Relaxed structures: Mn2O3

In Mn2O3, every O atom was replaced by S or Se. Each began in the structure of Mn2O3, and the atoms and the lattice relaxed within its symmetry.

Mn2O3 (R-3c), spin-polarized, relaxed in PBEsol (VASP):
{"group": "R-3c", "cell": {"a": 4.783, "c": 13.596}, "sites": [["Mn", "12c", 0, 0, 0.154], ["O", "18e", 0, 0.314, 0.75]]}

Mn2S3 (R-3c), spin-polarized, relaxed in PBEsol (VASP):
{"group": "R-3c", "cell": {"a": 5.675, "c": 15.511}, "sites": [["Mn", "12c", 0, 0, 0.1617], ["S", "18e", 0, 0.3249, 0.75]]}

Mn2S3 (R-3c), spin-polarized, relaxed in r2SCAN (VASP):
{"group": "R-3c", "cell": {"a": 6.033, "c": 16.315}, "sites": [["Mn", "12c", 0, 0, 0.1573], ["S", "18e", 0, 0.3133, 0.25]]}

Mn2Se3 (R-3c), spin-polarized, relaxed in r2SCAN (VASP):
{"group": "R-3c", "cell": {"a": 6.448, "c": 17.099}, "sites": [["Mn", "12c", 0, 0, 0.1578], ["Se", "18e", 0, 0.3151, 0.25]]}
